Relaxed structures: Ti2NbN3

Films of Ti2NbN3 with (100) faces were cut to different thicknesses. Each has the bulk's composition, and bare surfaces. The in-plane lattice was held at the bulk's, and all atoms relaxed.

Ti2NbN3 (C2/m), relaxed in PBE (Quantum ESPRESSO):
{"group": "C2/m", "cell": {"a": 13.257, "b": 3.039, "c": 6.119, "beta": 103.05}, "sites": [["N", "2b", 0, 0.5, 0], ["N", "2d", 0, 0.5, 0.5], ["N", "4i", 0.1622, 0, 0.3183], ["N", "4i", 0.1665, 0, 0.8411], ["Nb", "4i", 0.1682, 0.5, 0.5826], ["Ti", "4i", 0.0009, 0, 0.2451], ["Ti", "4i", 0.1657, 0.5, 0.0796]]}

The (100) surface of Ti2NbN3 (C2/m), 6.5 Å film, relaxed in PBE (Quantum ESPRESSO):
12
Lattice="3.0386 0 0 0 6.1188 0 0 0 17.3396" pbc="T T F"
N 1.519 0.011 6.44
N 1.519 2.983 6.44
Ti 0 1.497 6.674
Nb 0 4.557 6.683
Ti 1.519 0.013 8.67
N 0 1.497 8.67
Ti 1.519 2.981 8.67
N 0 4.557 8.67
Ti 0 1.497 10.665
Nb 0 4.556 10.657
N 1.519 0.011 10.9
N 1.519 2.983 10.9

The (100) surface of Ti2NbN3 (C2/m), 12.9 Å film, relaxed in PBE (Quantum ESPRESSO):
24
Lattice="3.0386 0 0 0 6.1188 0 0 0 23.8039" pbc="T T F"
N 1.519 2.964 6.446
N 1.519 6.108 6.455
Ti 0 1.484 6.684
Nb 0 4.534 6.681
N 0 1.483 8.667
Ti 1.519 2.967 8.706
N 0 4.539 8.652
Ti 1.519 6.111 8.717
Nb 0 4.52 10.749
Ti 0 1.513 10.76
N 1.519 0.01 10.855
N 1.519 2.954 10.862
N 0 1.538 12.942
N 0 4.482 12.949
Ti 1.519 2.978 13.043
Nb 1.519 6.09 13.055
Ti 0 1.524 15.098
N 1.519 3.008 15.137
Ti 0 4.499 15.087
N 1.519 6.071 15.152
Ti 1.519 3.008 17.12
Nb 1.519 6.076 17.122
N 0 4.502 17.349
N 0 1.527 17.358

The (100) surface of Ti2NbN3 (C2/m), 19.4 Å film, relaxed in PBE (Quantum ESPRESSO):
36
Lattice="3.0386 0 0 0 6.1188 0 0 0 30.2681" pbc="T T F"
N 1.519 2.974 6.421
N 1.519 6.117 6.44
Ti 0 1.497 6.652
Nb 0 4.541 6.657
N 0 1.496 8.663
Ti 1.519 2.996 8.652
N 0 4.55 8.69
Ti 1.519 6.106 8.672
N 1.519 0.038 10.766
Ti 0 1.504 10.806
N 1.519 2.966 10.827
Nb 0 4.556 10.863
N 0 1.518 12.981
Ti 1.519 2.987 12.999
N 0 4.451 13.033
Nb 1.519 6.046 12.958
N 1.519 2.994 15.134
Ti 0 4.488 15.107
N 1.519 6.054 15.134
Ti 0 1.501 15.161
N 0 1.537 17.235
Ti 1.519 3.001 17.269
N 0 4.47 17.287
Nb 1.519 6.061 17.31
Nb 0 1.433 19.405
N 1.519 3.023 19.441
Ti 0 4.484 19.463
N 1.519 5.951 19.502
N 0 1.439 21.578
Ti 1.519 2.992 21.616
N 0 4.493 21.605
Ti 1.519 6.001 21.597
Nb 0 1.447 23.611
Ti 0 4.491 23.617
N 1.519 3.015 23.847
N 1.519 5.991 23.828
